Relaxed structures: Ba2CoB2O6

Films of Ba2CoB2O6 with (100) faces were cut to different thicknesses. Each has the bulk's composition, and bare surfaces. Indices refer to the conventional cell of the ordered crystal (C2/m). The in-plane lattice was held at the bulk's, and all atoms relaxed.

The (100) surface of Ba2CoB2O6 (C2/m), 4.2 Å film, spin-polarized, not the ground state, relaxed in HSE06:
11
Lattice="5.2487 0 0 0 6.3331 0 0 0 16.8282" pbc="T T F"
O 0 0.017 6.53
Ba 2.624 0.798 6.707
B 0 5.776 7.762
O 1.247 2.61 8.431
O 4.002 2.61 8.431
Co 2.624 4.082 8.414
O 1.247 5.554 8.397
O 4.002 5.554 8.397
B 0 2.388 9.066
Ba 2.624 1.033 10.121
O 0 1.814 10.298

The (100) surface of Ba2CoB2O6 (C2/m), 4.2 Å film, spin-polarized, not the ground state, relaxed in PBEsol:
11
Lattice="5.235 0 0 0 6.1541 0 0 0 16.8282" pbc="T T F"
O 0 0.062 6.541
Ba 2.617 0.822 6.71
B 0 5.628 7.767
O 1.251 2.536 8.418
O 3.984 2.536 8.418
Co 2.617 3.967 8.414
O 1.251 5.397 8.41
O 3.984 5.397 8.41
B 0 2.306 9.061
Ba 2.617 0.957 10.118
O 0 1.717 10.288

The (100) surface of Ba2CoB2O6 (C2/m), 4.2 Å film, spin-polarized, not the ground state, relaxed in r2SCAN:
11
Lattice="5.2762 0 0 0 6.2384 0 0 0 16.8282" pbc="T T F"
O 0 0.01 6.549
Ba 2.638 0.806 6.697
B 0 5.684 7.785
O 1.25 2.575 8.4
O 4.026 2.575 8.4
Co 2.638 4.021 8.414
O 1.25 5.466 8.429
O 4.026 5.466 8.429
B 0 2.358 9.043
Ba 2.638 0.998 10.131
O 0 1.794 10.279

The (100) surface of Ba2CoB2O6 (C2/m), 8.3 Å film, spin-polarized, not the ground state, relaxed in HSE06:
22
Lattice="5.2487 0 0 0 6.3331 0 0 0 20.998" pbc="T T F"
O 0 6.233 6.491
Ba 2.624 0.707 6.732
B 0 5.719 7.734
O 1.224 2.492 8.334
O 4.025 2.492 8.334
O 1.212 5.515 8.433
O 4.037 5.515 8.433
Co 2.624 3.97 8.645
B 0 2.286 8.935
Ba 2.624 1.047 10.228
O 0 1.835 10.265
O 2.624 4.078 10.733
Ba 0 4.866 10.77
B 2.624 3.627 12.063
Co 0 1.943 12.353
O 1.413 0.398 12.565
O 3.836 0.398 12.565
O 1.4 3.421 12.664
O 3.848 3.421 12.664
B 2.624 0.194 13.264
Ba 0 5.205 14.266
O 2.624 6.013 14.507

The (100) surface of Ba2CoB2O6 (C2/m), 8.3 Å film, spin-polarized, not the ground state, relaxed in PBEsol:
22
Lattice="5.235 0 0 0 6.1541 0 0 0 20.998" pbc="T T F"
O 0 6.15 6.485
Ba 2.617 0.767 6.746
B 0 5.617 7.725
O 1.227 2.471 8.354
O 4.008 2.471 8.354
O 1.217 5.408 8.432
O 4.018 5.408 8.432
Co 2.617 3.9 8.625
B 0 2.221 8.959
Ba 2.617 1.006 10.259
O 0 1.705 10.263
O 2.617 4.04 10.735
Ba 0 4.74 10.739
B 2.617 3.525 12.039
Co 0 1.845 12.373
O 1.4 0.338 12.566
O 3.835 0.338 12.566
O 1.39 3.275 12.644
O 3.845 3.275 12.644
B 2.617 0.129 13.273
Ba 0 4.978 14.252
O 2.617 5.75 14.513

The (100) surface of Ba2CoB2O6 (C2/m), 8.3 Å film, spin-polarized, not the ground state, relaxed in r2SCAN:
22
Lattice="5.2762 0 0 0 6.2384 0 0 0 20.998" pbc="T T F"
O 0 6.151 6.482
Ba 2.638 0.717 6.712
B 0 5.646 7.731
O 1.227 2.474 8.329
O 4.049 2.474 8.329
O 1.216 5.45 8.437
O 4.06 5.45 8.437
Co 2.638 3.924 8.643
B 0 2.261 8.931
Ba 2.638 1.017 10.223
O 0 1.799 10.262
O 2.638 4.026 10.736
Ba 0 4.808 10.775
B 2.638 3.564 12.067
Co 0 1.901 12.355
O 1.422 0.374 12.561
O 3.854 0.374 12.561
O 1.411 3.35 12.669
O 3.865 3.35 12.669
B 2.638 0.178 13.267
Ba 0 5.107 14.286
O 2.638 5.912 14.516
